Computed properties of IrCuAl4 (I422)

The starting structure is that of Al2Cu (I4/mcm), with 1/2 of the Cu replaced by Ir in one ordered arrangement.

Structure relaxed by PBEsol in a DFT program. Relaxed separately: the machine-learned potential PET-MAD-S 1.6.

Computing times, on virtual CPUs of a shared Intel Xeon (Granite Rapids) server
Method | k-points | One run
PBEsol | 10×10×10 | 62 s on 1 CPU
r2SCAN | 10×10×10 | 3.5 min on 1 CPU
PET-MAD-S 1.6 | n/a | under 1 s on 1 CPU
One run is the wall time to compute the 6-atom cell from scratch, at fixed geometry with those k-points, plus any analysis of its bands, orbitals and charges, which differs between methods.

The density of states is a broadened average over interpolated bands, and can be 20% or more from the value at the Fermi level itself. PBEsol: This metal's shear constants change too much with the k-mesh or smearing to give.

The crystal is tetragonal (I422). Its primitive cell in extended XYZ format, in Å:
6
Lattice="-3.0133 3.0133 2.4786 3.0133 -3.0133 2.4786 3.0133 3.0133 -2.4786" pbc="T T T"
Al 0.972 2.041 1.239
Al 3.986 0.972 1.239
Al 2.041 -0.972 1.239
Al -0.972 3.986 1.239
Cu 0 0 0
Ir 0 0 2.479

Property | PBEsol | PET-MAD-S 1.6
Formation energy (eV/atom) | −0.429 | −0.464
Volume per atom (Å³) | 15.00 | 15.14
Bulk modulus (GPa) | 138 | 124
Density of states at E_F (states/eV per atom) | 0.36 | n/a
Highest phonon at Γ (cm⁻¹) | 347 | 342

It has no band gap in PBEsol. With 13×13×13 k-points in place of 10×10×10, PBEsol gives a density of states at E_F of 0.39 states/eV per atom.

At 0 K, PBEsol finds no imaginary vibration at the zone centre.